Relaxed structures: HfTi3O8

In HfTi3O8, every Hf atom was replaced by V, Sn or W. Each began in the structure of HfTi3O8, and the atoms and the lattice relaxed within its symmetry.

HfTi3O8 (Immm), relaxed in r2SCAN:
{"group": "Immm", "cell": {"a": 6.051, "b": 6.561, "c": 6.613}, "sites": [["Hf", "2a", 0, 0, 0], ["O", "4i", 0, 0, 0.3115], ["O", "4j", 0, 0.5, 0.1924], ["O", "8n", 0.2362, 0.3002, 0.5], ["Ti", "2b", 0, 0.5, 0.5], ["Ti", "4f", 0.2494, 0, 0.5]]}

Ti3VO8 (Immm), spin-polarized, relaxed in HSE06:
{"group": "Immm", "cell": {"a": 5.894, "b": 6.41, "c": 6.439}, "sites": [["O", "4g", 0, 0.2981, 0], ["O", "4h", 0, 0.194, 0.5], ["O", "8m", 0.2497, 0.5, 0.3045], ["Ti", "2b", 0, 0.5, 0.5], ["Ti", "4f", 0.2479, 0, 0.5], ["V", "2a", 0, 0, 0]]}

Ti3SnO8 (Immm), relaxed in r2SCAN:
{"group": "Immm", "cell": {"a": 6.032, "b": 6.564, "c": 6.568}, "sites": [["O", "4i", 0, 0, 0.3105], ["O", "4j", 0, 0.5, 0.1928], ["O", "8n", 0.2384, 0.3003, 0.5], ["Sn", "2a", 0, 0, 0], ["Ti", "2b", 0, 0.5, 0.5], ["Ti", "4f", 0.2487, 0.5, 0]]}

Ti3WO8 (Immm), spin-polarized, relaxed in HSE06:
{"group": "Immm", "cell": {"a": 5.956, "b": 6.496, "c": 6.561}, "sites": [["O", "4g", 0, 0.302, 0], ["O", "4h", 0, 0.1931, 0.5], ["O", "8m", 0.244, 0.5, 0.3027], ["Ti", "2b", 0, 0.5, 0.5], ["Ti", "4f", 0.2463, 0, 0.5], ["W", "2a", 0, 0, 0]]}

Ti3VO8 (Immm), held on the lattice of HfTi3O8, spin-polarized, relaxed in r2SCAN:
{"group": "Immm", "cell": {"a": 6.051, "b": 6.561, "c": 6.613}, "sites": [["O", "4i", 0, 0, 0.2985], ["O", "4j", 0, 0.5, 0.1917], ["O", "8n", 0.2486, 0.3059, 0.5], ["Ti", "2b", 0, 0.5, 0.5], ["Ti", "4f", 0.247, 0.5, 0], ["V", "2a", 0, 0, 0]]}

Ti3VO8 (Immm), held on the lattice of HfTi3O8, spin-polarized, relaxed in PBEsol:
{"group": "Immm", "cell": {"a": 6.023, "b": 6.554, "c": 6.602}, "sites": [["O", "4i", 0, 0, 0.3043], ["O", "4j", 0, 0.5, 0.1945], ["O", "8n", 0.2442, 0.1916, 0], ["Ti", "2b", 0, 0.5, 0.5], ["Ti", "4f", 0.2493, 0.5, 0], ["V", "2a", 0, 0, 0]]}

Ti3VO8 (Immm), held on the lattice of HfTi3O8, spin-polarized, relaxed in HSE06:
{"group": "Immm", "cell": {"a": 6.038, "b": 6.54, "c": 6.6}, "sites": [["O", "4i", 0, 0, 0.2999], ["O", "4j", 0, 0.5, 0.1907], ["O", "8n", 0.249, 0.3072, 0.5], ["Ti", "2b", 0, 0.5, 0.5], ["Ti", "4f", 0.2471, 0.5, 0], ["V", "2a", 0, 0, 0]]}
